GaScAs2 (R3m)

GaScAs2 was modelled from GaAlN2 (R3m; itself made from AlN by substitution) by replacing N by As, then replacing Al by Sc.

Structure relaxed by PBE in the program GPAW. Also run on that structure: the hybrid HSE06 (VASP) and mBJ (VASP). Relaxed separately: the machine-learned potential PET-OMAD-S+D3(BJ).

Computing times, on virtual CPUs of a shared server
Method | k-points | One run
PBE (GPAW) | 8×8×8 | 2.5 min on 2 CPUs
mBJ (VASP) | 8×8×8 | not given
HSE06 (VASP) | 4×4×4 | not given
PET-OMAD-S+D3(BJ) | n/a | under 1 s on 1 CPU
One run is the wall time to compute the 4-atom cell from scratch, at fixed geometry with those k-points, plus any analysis of its bands, orbitals and charges, which differs between methods.

Property | Method and value
Band gap (eV) | PBE gives 0.73, HSE06 gives 1.41, mBJ gives 1.46
Formation energy (eV/atom) | PBE gives −0.550, PET-OMAD-S+D3(BJ) gives −0.447
Volume per atom (Å³) | PBE gives 26.42, PET-OMAD-S+D3(BJ) gives 24.37
Harmonic-mean electron mass (m_e) | PBE gives 0.083
Harmonic-mean hole mass (m_e) | PBE gives 0.29, mBJ gives 0.37

In PBE the gap is indirect; the valence edge is mainly As p; the conduction edge is mainly Ga s and As s.

At 0 K, PET-OMAD-S+D3(BJ) finds it unstable against strain.

The crystal is trigonal, R3m (No. 160, hexagonal axes), with a = 4.154 Å, c = 21.215 Å. Its sites are As 3a (0, 0, 0.6195), 3a (0, 0, 0.1284); Sc 3a (0, 0, 0.0010); Ga 3a (0, 0, 0.5011). Sc has 4 As at 2.61 to 2.70 Å; Ga has 4 As at 2.51 to 2.54 Å.